Relaxed structures: CdZn3O4

In CdZn3O4, every Cd atom was replaced by Mg, Cu or Hg. Each began in the structure of CdZn3O4, and the atoms and the lattice relaxed within its symmetry.

CuZn3O4 (P3m1), spin-polarized, relaxed in PBE (VASP):
{"group": "P3m1", "cell": {"a": 3.269, "c": 10.594}, "sites": [["Cu", "1b", "1/3", "2/3", 0.0025], ["O", "1b", "1/3", "2/3", 0.3094], ["O", "1b", "1/3", "2/3", 0.8097], ["O", "1c", "2/3", "1/3", 0.0574], ["O", "1c", "2/3", "1/3", 0.5602], ["Zn", "1b", "1/3", "2/3", 0.5003], ["Zn", "1c", "2/3", "1/3", 0.2484], ["Zn", "1c", "2/3", "1/3", 0.7515]]}

CuZn3O4 (P3m1), held on the lattice of CdZn3O4, spin-polarized, relaxed in PBE (VASP):
{"group": "P3m1", "cell": {"a": 3.356, "c": 11.048}, "sites": [["Cu", "1b", "1/3", "2/3", 0.0021], ["O", "1b", "1/3", "2/3", 0.3098], ["O", "1b", "1/3", "2/3", 0.8087], ["O", "1c", "2/3", "1/3", 0.0589], ["O", "1c", "2/3", "1/3", 0.5597], ["Zn", "1b", "1/3", "2/3", 0.5002], ["Zn", "1c", "2/3", "1/3", 0.2494], ["Zn", "1c", "2/3", "1/3", 0.7507]]}
